Relaxed structures: W2IrCo

One point defect at a time was put into W2IrCo: Ir-on-Co antisite; Ir-on-W antisite. The perfect cell has 32 atoms. Its lattice was held, and the atoms relaxed.

W2IrCo (P4/mmm), relaxed in BEEF-vdW (VASP):
{"group": "P4/mmm", "cell": {"a": 3.844, "c": 3.874}, "sites": [["Co", "1a", 0, 0, 0], ["Ir", "1c", 0.5, 0.5, 0], ["W", "2e", 0, 0.5, 0.5]]}

A neutral Ir-on-Co antisite in W2IrCo (P4/mmm), 32-atom cell, relaxed in r2SCAN (our DFT code):
{"group": "I4/mmm", "cell": {"a": 10.777, "c": 7.683}, "sites": [["Co", "2b", 0, 0, 0.5], ["Co", "4c", 0, 0.5, 0], ["Co", "8h", 0.2498, 0.2498, 0], ["Ir", "2a", 0, 0, 0], ["Ir", "8i", 0, 0.2527, 0], ["Ir", "8j", 0, 0.2505, 0.5], ["W", "16k", 0.1246, 0.3754, 0.25], ["W", "16m", 0.1263, 0.1263, 0.2529]]}

A neutral Ir-on-Co antisite in W2IrCo (P4/mmm), 32-atom cell, relaxed in PBEsol (our DFT code):
{"group": "I4/mmm", "cell": {"a": 10.74, "c": 7.65}, "sites": [["Co", "2b", 0, 0, 0.5], ["Co", "4c", 0, 0.5, 0], ["Co", "8h", 0.2498, 0.2498, 0], ["Ir", "2a", 0, 0, 0], ["Ir", "8i", 0, 0.2526, 0], ["Ir", "8j", 0, 0.2506, 0.5], ["W", "16k", 0.1246, 0.3754, 0.25], ["W", "16m", 0.1263, 0.1263, 0.253]]}

A neutral Ir-on-Co antisite in W2IrCo (P4/mmm), 32-atom cell, relaxed in BEEF-vdW (VASP):
{"group": "I4/mmm", "cell": {"a": 10.873, "c": 7.748}, "sites": [["Co", "2b", 0, 0, 0.5], ["Co", "4c", 0, 0.5, 0], ["Co", "8h", 0.2498, 0.2498, 0], ["Ir", "2a", 0, 0, 0], ["Ir", "8i", 0, 0.2527, 0], ["Ir", "8j", 0, 0.2506, 0.5], ["W", "16k", 0.1246, 0.3754, 0.25], ["W", "16m", 0.1263, 0.1263, 0.2529]]}

A neutral Ir-on-Co antisite in W2IrCo (P4/mmm), 32-atom cell, relaxed in r2SCAN+rVV10 (our DFT code):
{"group": "I4/mmm", "cell": {"a": 10.748, "c": 7.663}, "sites": [["Co", "2b", 0, 0, 0.5], ["Co", "4c", 0, 0.5, 0], ["Co", "8h", 0.2498, 0.2498, 0], ["Ir", "2a", 0, 0, 0], ["Ir", "8i", 0, 0.2527, 0], ["Ir", "8j", 0, 0.2505, 0.5], ["W", "16k", 0.1246, 0.3754, 0.25], ["W", "16m", 0.1263, 0.1263, 0.2529]]}

A neutral Ir-on-W antisite in W2IrCo (P4/mmm), 32-atom cell, relaxed in r2SCAN (our DFT code):
{"group": "Fmmm", "cell": {"a": 7.683, "b": 15.241, "c": 15.241}, "sites": [["Co", "16k", 0.25, 0.1252, 0.25], ["Co", "16o", 0.2463, 0.124, 0.5], ["Ir", "4b", 0, 0, 0.5], ["Ir", "16j", 0.25, 0.25, 0.1251], ["Ir", "16n", 0.2498, 0, 0.1244], ["W", "4a", 0, 0, 0], ["W", "8c", 0, 0.25, 0.25], ["W", "8h", 0, 0.2474, 0], ["W", "8i", 0, 0, 0.2486], ["W", "16m", 0, 0.1242, 0.3757], ["W", "16m", 0, 0.125, 0.1254]]}

A neutral Ir-on-W antisite in W2IrCo (P4/mmm), 32-atom cell, relaxed in PBEsol (our DFT code):
{"group": "Fmmm", "cell": {"a": 7.65, "b": 15.189, "c": 15.189}, "sites": [["Co", "16k", 0.25, 0.1251, 0.25], ["Co", "16o", 0.2467, 0.124, 0], ["Ir", "4a", 0, 0, 0], ["Ir", "16j", 0.25, 0.25, 0.1251], ["Ir", "16n", 0.2498, 0, 0.3755], ["W", "4b", 0, 0, 0.5], ["W", "8c", 0, 0.25, 0.25], ["W", "8h", 0, 0.2476, 0.5], ["W", "8i", 0, 0, 0.2512], ["W", "16m", 0, 0.1243, 0.1242], ["W", "16m", 0, 0.125, 0.3746]]}

A neutral Ir-on-W antisite in W2IrCo (P4/mmm), 32-atom cell, relaxed in BEEF-vdW (VASP):
{"group": "Fmmm", "cell": {"a": 7.748, "b": 15.377, "c": 15.377}, "sites": [["Co", "16k", 0.25, 0.1252, 0.25], ["Co", "16o", 0.247, 0.1241, 0.5], ["Ir", "4b", 0, 0, 0.5], ["Ir", "16j", 0.25, 0.25, 0.1251], ["Ir", "16n", 0.2495, 0, 0.1246], ["W", "4a", 0, 0, 0], ["W", "8c", 0, 0.25, 0.25], ["W", "8h", 0, 0.2476, 0], ["W", "8i", 0, 0, 0.2487], ["W", "16m", 0, 0.1242, 0.3757], ["W", "16m", 0, 0.1251, 0.1254]]}

A neutral Ir-on-W antisite in W2IrCo (P4/mmm), 32-atom cell, relaxed in r2SCAN+rVV10 (our DFT code):
{"group": "Fmmm", "cell": {"a": 7.663, "b": 15.2, "c": 15.2}, "sites": [["Co", "16k", 0.25, 0.1251, 0.25], ["Co", "16o", 0.2464, 0.124, 0], ["Ir", "4a", 0, 0, 0], ["Ir", "16j", 0.25, 0.25, 0.1251], ["Ir", "16n", 0.2498, 0, 0.3756], ["W", "4b", 0, 0, 0.5], ["W", "8c", 0, 0.25, 0.25], ["W", "8h", 0, 0.2474, 0.5], ["W", "8i", 0, 0, 0.2513], ["W", "16m", 0, 0.1242, 0.1243], ["W", "16m", 0, 0.125, 0.3746]]}
